Relaxed structures: MgZn2O3

In MgZn2O3, one Mg atom in 8 was replaced by Y or La. All runs used one cell of 48 atoms, in which the atoms and the lattice relaxed.

MgZn2O3 (Pmm2), relaxed in r2SCAN+D3(BJ):
{"group": "Pmm2", "cell": {"a": 3.221, "b": 9.649, "c": 4.507}, "sites": [["Mg", "2g", 0, 0.333, 0.9976], ["O", "1b", 0, 0.5, 0.2449], ["O", "1c", 0.5, 0, 0.7519], ["O", "2g", 0, 0.1679, 0.2497], ["O", "2h", 0.5, 0.3336, 0.7523], ["Zn", "1a", 0, 0, 0.0043], ["Zn", "1d", 0.5, 0.5, 0.4976], ["Zn", "2h", 0.5, 0.1667, 0.501]]}

Y substituting for Mg in MgZn2O3 (Pmm2), 1 in 8, relaxed in r2SCAN:
48
Lattice="-6.5372 0.0023 -4.5427 6.5372 0.0023 -4.5427 0 -9.7707 0.0049" pbc="T T T"
Zn 0 -0.075 -9.079
O 0 -4.776 -7.916
O 0 -1.639 -7.91
O 0 -8.266 -7.845
Zn -1.671 -4.84 -6.778
Zn 1.671 -4.84 -6.778
Zn -1.633 -1.622 -6.776
Zn 1.633 -1.622 -6.776
Zn -1.674 -8.188 -6.74
Zn 1.674 -8.188 -6.74
O -1.599 -6.502 -5.689
O 1.599 -6.502 -5.689
O -1.644 -3.249 -5.63
O 1.644 -3.249 -5.63
O -1.649 -0.014 -5.618
O 1.649 -0.014 -5.618
Mg -3.198 -6.508 -4.565
Mg 3.198 -6.508 -4.565
Mg -3.291 -3.227 -4.551
Mg 3.291 -3.227 -4.551
Mg 0 -6.511 -4.548
Mg 0 -3.243 -4.541
Zn -3.301 -0.021 -4.515
Zn 0 -0.006 -4.504
Zn 3.301 -0.021 -4.515
O -3.301 -4.876 -3.457
O 3.301 -4.876 -3.457
O -3.313 -8.121 -3.435
O 0 -8.114 -3.393
O 3.313 -8.121 -3.435
O 0 -4.885 -3.419
O -3.288 -1.64 -3.386
O 0 -1.641 -3.396
O 3.288 -1.64 -3.386
Zn -1.679 -8.202 -2.338
Zn 1.679 -8.202 -2.338
Zn -1.67 -4.822 -2.341
Zn 1.67 -4.822 -2.341
Zn -1.638 -1.623 -2.282
Zn 1.638 -1.623 -2.282
O -1.767 -6.507 -1.226
O 1.767 -6.507 -1.226
O -1.622 -9.762 -1.13
O 1.622 -9.762 -1.13
O -1.625 -3.258 -1.129
O 1.625 -3.258 -1.129
Y 0 -6.555 -0.027
Mg 0 -3.184 -0.019

Y substituting for Mg in MgZn2O3 (Pmm2), 1 in 8, relaxed in PBEsol:
48
Lattice="-6.5406 0.0017 -4.5341 6.5406 0.0017 -4.5341 0 -9.7716 0.0035" pbc="T T T"
Zn 0 -0.072 -9.062
O 0 -4.783 -7.903
O 0 -1.632 -7.892
O 0 -8.264 -7.834
Zn -1.672 -4.843 -6.77
Zn 1.672 -4.843 -6.77
Zn -1.634 -1.62 -6.766
Zn 1.634 -1.62 -6.766
Zn -1.675 -8.189 -6.733
Zn 1.675 -8.189 -6.733
O -1.601 -6.505 -5.687
O 1.601 -6.505 -5.687
O -1.644 -3.25 -5.63
O 1.644 -3.25 -5.63
O -1.648 -0.013 -5.608
O 1.648 -0.013 -5.608
Mg -3.2 -6.513 -4.556
Mg 3.2 -6.513 -4.556
Mg 0 -6.516 -4.542
Mg -3.29 -3.225 -4.544
Mg 0 -3.241 -4.535
Mg 3.29 -3.225 -4.544
Zn -3.299 -0.02 -4.507
Zn 0 -0.006 -4.496
Zn 3.299 -0.02 -4.507
O -3.309 -8.129 -3.423
O 0 -8.122 -3.384
O 3.309 -8.129 -3.423
O -3.299 -4.878 -3.447
O 0 -4.887 -3.41
O 3.299 -4.878 -3.447
O -3.288 -1.634 -3.376
O 0 -1.635 -3.386
O 3.288 -1.634 -3.376
Zn -1.676 -8.204 -2.329
Zn 1.676 -8.204 -2.329
Zn -1.668 -4.825 -2.335
Zn 1.668 -4.825 -2.335
Zn -1.639 -1.622 -2.277
Zn 1.639 -1.622 -2.277
O -1.757 -6.509 -1.222
O 1.757 -6.509 -1.222
O -1.624 -9.765 -1.124
O 1.624 -9.765 -1.124
O -1.627 -3.258 -1.133
O 1.627 -3.258 -1.133
Y 0 -6.554 -0.024
Mg 0 -3.182 -0.021

Y substituting for Mg in MgZn2O3 (Pmm2), 1 in 8, relaxed in r2SCAN+D3(BJ):
48
Lattice="-6.5165 0.0026 -4.5236 6.5165 0.0026 -4.5236 0 -9.738 0.0056" pbc="T T T"
Zn 0 -0.076 -9.041
O 0 -4.759 -7.883
O 0 -1.635 -7.875
O 0 -8.241 -7.81
Zn -1.669 -8.16 -6.71
Zn 1.669 -8.16 -6.71
Zn -1.665 -4.823 -6.75
Zn 1.665 -4.823 -6.75
Zn -1.627 -1.616 -6.746
Zn 1.627 -1.616 -6.746
O -1.593 -6.479 -5.664
O 1.593 -6.479 -5.664
O -1.639 -3.238 -5.604
O 1.639 -3.238 -5.604
O -1.644 -0.014 -5.592
O 1.644 -0.014 -5.592
Mg -3.187 -6.485 -4.546
Mg 0 -6.488 -4.528
Mg 3.187 -6.485 -4.546
Mg -3.281 -3.216 -4.532
Mg 0 -3.232 -4.521
Mg 3.281 -3.216 -4.532
Zn -3.292 -0.021 -4.496
Zn 0 -0.005 -4.484
Zn 3.292 -0.021 -4.496
O -3.305 -8.092 -3.422
O 0 -8.084 -3.378
O 3.305 -8.092 -3.422
O -3.292 -4.86 -3.444
O 0 -4.868 -3.404
O 3.292 -4.86 -3.444
O -3.279 -1.635 -3.37
O 0 -1.636 -3.381
O 3.279 -1.635 -3.37
Zn -1.676 -8.174 -2.33
Zn 1.676 -8.174 -2.33
Zn -1.666 -4.805 -2.332
Zn 1.666 -4.805 -2.332
Zn -1.634 -1.618 -2.273
Zn 1.634 -1.618 -2.273
O -1.764 -6.484 -1.223
O 1.764 -6.484 -1.223
O -1.616 -9.729 -1.126
O 1.616 -9.729 -1.126
O -1.62 -3.247 -1.123
O 1.62 -3.247 -1.123
Y 0 -6.535 -0.028
Mg 0 -3.174 -0.019

La substituting for Mg in MgZn2O3 (Pmm2), 1 in 8, relaxed in r2SCAN:
48
Lattice="-6.5598 0.0046 -4.5444 6.5598 0.0046 -4.5444 0 -9.8069 0.0099" pbc="T T T"
Zn 0 -0.1 -9.081
O 0 -4.703 -7.855
O 0 -1.646 -7.898
O 0 -8.405 -7.764
Zn -1.678 -4.835 -6.759
Zn 1.678 -4.835 -6.759
Zn -1.631 -1.625 -6.76
Zn 1.631 -1.625 -6.76
Zn -1.687 -8.236 -6.709
Zn 1.687 -8.236 -6.709
O -1.586 -6.523 -5.695
O 1.586 -6.523 -5.695
O -1.659 -3.249 -5.605
O 1.659 -3.249 -5.605
O -1.667 -0.023 -5.589
O 1.667 -0.023 -5.589
Mg -3.186 -6.525 -4.574
Mg 3.186 -6.525 -4.574
Mg 0 -6.53 -4.539
Mg 0 -3.252 -4.532
Mg -3.319 -3.227 -4.55
Mg 3.319 -3.227 -4.55
Zn -3.336 -0.027 -4.516
Zn 0 -0.004 -4.495
Zn 3.336 -0.027 -4.516
O -3.359 -8.148 -3.454
O 3.359 -8.148 -3.454
O -3.339 -4.886 -3.474
O 3.339 -4.886 -3.474
O 0 -8.138 -3.382
O 0 -4.9 -3.411
O -3.314 -1.642 -3.376
O 0 -1.644 -3.393
O 3.314 -1.642 -3.376
Zn -1.714 -8.241 -2.368
Zn 1.714 -8.241 -2.368
Zn -1.699 -4.825 -2.364
Zn 1.699 -4.825 -2.364
Zn -1.646 -1.625 -2.291
Zn 1.646 -1.625 -2.291
O -1.869 -6.528 -1.31
O 1.869 -6.528 -1.31
O -1.617 -9.79 -1.138
O 1.617 -9.79 -1.138
O -1.625 -3.266 -1.138
O 1.625 -3.266 -1.138
La 0 -6.604 -0.028
Mg 0 -3.179 -0.02

La substituting for Mg in MgZn2O3 (Pmm2), 1 in 8, relaxed in PBEsol:
48
Lattice="-6.5616 0.0031 -4.5361 6.5616 0.0031 -4.5361 0 -9.8067 0.0066" pbc="T T T"
Zn 0 -0.096 -9.065
O 0 -1.641 -7.881
O 0 -8.398 -7.759
O 0 -4.711 -7.846
Zn -1.679 -4.839 -6.752
Zn 1.679 -4.839 -6.752
Zn -1.633 -1.625 -6.751
Zn 1.633 -1.625 -6.751
Zn -1.687 -8.237 -6.705
Zn 1.687 -8.237 -6.705
O -1.588 -6.526 -5.696
O 1.588 -6.526 -5.696
O -1.658 -3.251 -5.605
O 1.658 -3.251 -5.605
O -1.665 -0.024 -5.582
O 1.665 -0.024 -5.582
Mg -3.187 -6.531 -4.565
Mg 3.187 -6.531 -4.565
Mg 0 -6.536 -4.536
Mg 0 -3.252 -4.526
Mg -3.317 -3.226 -4.544
Mg 3.317 -3.226 -4.544
Zn -3.332 -0.027 -4.507
Zn 0 -0.006 -4.49
Zn 3.332 -0.027 -4.507
O -3.336 -4.888 -3.464
O 3.336 -4.888 -3.464
O -3.352 -8.158 -3.442
O 3.352 -8.158 -3.442
O 0 -8.149 -3.378
O 0 -4.904 -3.403
O -3.313 -1.637 -3.367
O 0 -1.639 -3.384
O 3.313 -1.637 -3.367
Zn -1.708 -8.242 -2.358
Zn 1.708 -8.242 -2.358
Zn -1.697 -4.83 -2.357
Zn 1.697 -4.83 -2.357
Zn -1.646 -1.624 -2.287
Zn 1.646 -1.624 -2.287
O -1.859 -6.531 -1.303
O 1.859 -6.531 -1.303
O -1.62 -9.794 -1.134
O 1.62 -9.794 -1.134
O -1.627 -3.267 -1.144
O 1.627 -3.267 -1.144
La 0 -6.597 -0.026
Mg 0 -3.174 -0.025

La substituting for Mg in MgZn2O3 (Pmm2), 1 in 8, relaxed in r2SCAN+D3(BJ):
48
Lattice="-6.539 0.0051 -4.5239 6.539 0.0051 -4.5239 0 -9.7741 0.011" pbc="T T T"
Zn 0 -0.1 -9.041
O 0 -1.642 -7.861
O 0 -4.686 -7.82
O 0 -8.381 -7.724
Zn -1.682 -8.208 -6.676
Zn 1.682 -8.208 -6.676
Zn -1.673 -4.818 -6.728
Zn 1.673 -4.818 -6.728
Zn -1.625 -1.62 -6.726
Zn 1.625 -1.62 -6.726
O -1.579 -6.499 -5.668
O 1.579 -6.499 -5.668
O -1.654 -3.238 -5.576
O 1.654 -3.238 -5.576
O -1.662 -0.023 -5.56
O 1.662 -0.023 -5.56
Mg -3.176 -6.501 -4.554
Mg 3.176 -6.501 -4.554
Mg 0 -6.507 -4.517
Mg -3.309 -3.215 -4.529
Mg 0 -3.241 -4.51
Mg 3.309 -3.215 -4.529
Zn -3.329 -0.028 -4.495
Zn 0 -0.003 -4.474
Zn 3.329 -0.028 -4.495
O -3.33 -4.869 -3.46
O 3.33 -4.869 -3.46
O -3.353 -8.119 -3.44
O 0 -8.108 -3.366
O 3.353 -8.119 -3.44
O 0 -4.883 -3.394
O -3.306 -1.637 -3.359
O 0 -1.639 -3.377
O 3.306 -1.637 -3.359
Zn -1.711 -8.212 -2.36
Zn 1.711 -8.212 -2.36
Zn -1.695 -4.808 -2.354
Zn 1.695 -4.808 -2.354
Zn -1.642 -1.619 -2.281
Zn 1.642 -1.619 -2.281
O -1.866 -6.505 -1.307
O 1.866 -6.505 -1.307
O -1.611 -9.756 -1.133
O 1.611 -9.756 -1.133
O -1.62 -3.254 -1.132
O 1.62 -3.254 -1.132
La 0 -6.586 -0.029
Mg 0 -3.169 -0.021
